Relaxed structures: IrNi6Cu

In IrNi6Cu, a fraction x of the Cu atoms was replaced by Ag. Every composition used one cell of 16 atoms with 2 of these sites, and the atoms and the lattice relaxed.

IrNi6Cu (Fmmm), spin-polarized, relaxed in r2SCAN (VASP):
{"group": "Fmmm", "cell": {"a": 5.036, "b": 7.1, "c": 10.052}, "sites": [["Cu", "4b", 0, 0, 0.5], ["Ir", "4a", 0, 0, 0], ["Ni", "8i", 0, 0, 0.2505], ["Ni", "16j", 0.25, 0.25, 0.1291]]}

IrNi6Cu (Fmmm), spin-polarized, relaxed in PBEsol (VASP):
{"group": "Fmmm", "cell": {"a": 5.006, "b": 7.076, "c": 9.952}, "sites": [["Cu", "4b", 0, 0, 0.5], ["Ir", "4a", 0, 0, 0], ["Ni", "8i", 0, 0, 0.2489], ["Ni", "16j", 0.25, 0.25, 0.1276]]}

Ir2Ni12CuAg (Cmmm), spin-polarized, relaxed in PBEsol (VASP):
{"group": "Cmmm", "cell": {"a": 7.034, "b": 10.085, "c": 5.125}, "sites": [["Ag", "2d", 0, 0, 0.5], ["Cu", "2b", 0, 0.5, 0], ["Ir", "2a", 0, 0, 0], ["Ir", "2c", 0, 0.5, 0.5], ["Ni", "4i", 0, 0.2465, 0], ["Ni", "4j", 0, 0.2546, 0.5], ["Ni", "16r", 0.2446, 0.3704, 0.2441]]}

IrNi6Ag (Fmmm), spin-polarized, relaxed in r2SCAN (VASP):
{"group": "Fmmm", "cell": {"a": 5.261, "b": 7.013, "c": 10.358}, "sites": [["Ag", "4b", 0, 0, 0.5], ["Ir", "4a", 0, 0, 0], ["Ni", "8i", 0, 0, 0.2439], ["Ni", "16j", 0.25, 0.25, 0.1343]]}

IrNi6Ag (Fmmm), spin-polarized, relaxed in PBEsol (VASP):
{"group": "Fmmm", "cell": {"a": 5.217, "b": 7.011, "c": 10.223}, "sites": [["Ag", "4b", 0, 0, 0.5], ["Ir", "4a", 0, 0, 0], ["Ni", "8i", 0, 0, 0.2437], ["Ni", "16j", 0.25, 0.25, 0.1324]]}
